Mg6Rh2Pd (P-3m1)

The starting structure is a calculated one from the Alexandria database (agm005750592).

Our DFT code relaxed the cell in r2SCAN, with our DFT code's soft PAW datasets, plane waves to 500 eV, Gaussian smearing of 0.1 eV. A copy was also relaxed with PBEsol (our DFT code) and the machine-learned potential PET-OMAD-S.

Computing times, on virtual CPUs of a shared Intel Xeon server
Method | k-points | One run
r2SCAN (our DFT code) | 8×8×4 | 50 s on 1 CPU
r2SCAN (VASP) | 8×8×4 | not given
PBEsol (our DFT code) | 8×8×4 | 39 s on 1 CPU
MS-B86bl (VASP) | 8×8×4 | not given
r2SCAN+rVV10 (VASP) | 8×8×4 | not given
HSE06 (our DFT code) | 8×8×4 | 1.9 min on 6 CPUs
PET-OMAD-S | n/a | under 1 s on 1 CPU
One run is the wall time to compute the 9-atom cell from scratch, at fixed geometry with those k-points, plus any analysis of its bands, orbitals and charges, which differs between methods.

The density of states is a broadened average over interpolated bands, and can be 20% or more from the value at the Fermi level itself.

Property | Method and value
Formation energy (eV/atom) | r2SCAN gives −0.436, PBEsol gives −0.390, PET-OMAD-S gives −0.393
Volume per atom (Å³) | r2SCAN gives 16.72, PBEsol gives 16.58, PET-OMAD-S gives 16.63
Bulk modulus (GPa) | PBEsol gives 82, PET-OMAD-S gives 77
Density of states at E_F (states/eV per atom) | r2SCAN gives 0.26, PBEsol gives 0.29
Shear modulus (GPa) | PBEsol gives 40, PET-OMAD-S gives 34
Debye temperature from elasticity (K) | PBEsol gives 364, PET-OMAD-S gives 340
Highest phonon at Γ (cm⁻¹) | PBEsol gives 332, PET-OMAD-S gives 331

It has no band gap in r2SCAN. It has none in HSE06 either.

At 0 K, PBEsol finds no imaginary vibration at the zone centre.

The crystal is trigonal (P-3m1). Its primitive cell in POSCAR format:
Mg6Rh2Pd
1.0
2.2652 3.9235 0
-4.5304 0 0
0 0 8.4643
Mg Rh Pd
6 2 1
Direct
0 0 0.3002
0 0 0.6998
0.6667 0.3333 0.0936
0.3333 0.6667 0.9064
0.6667 0.3333 0.4365
0.3333 0.6667 0.5635
0.6667 0.3333 0.7614
0.3333 0.6667 0.2386
0 0 0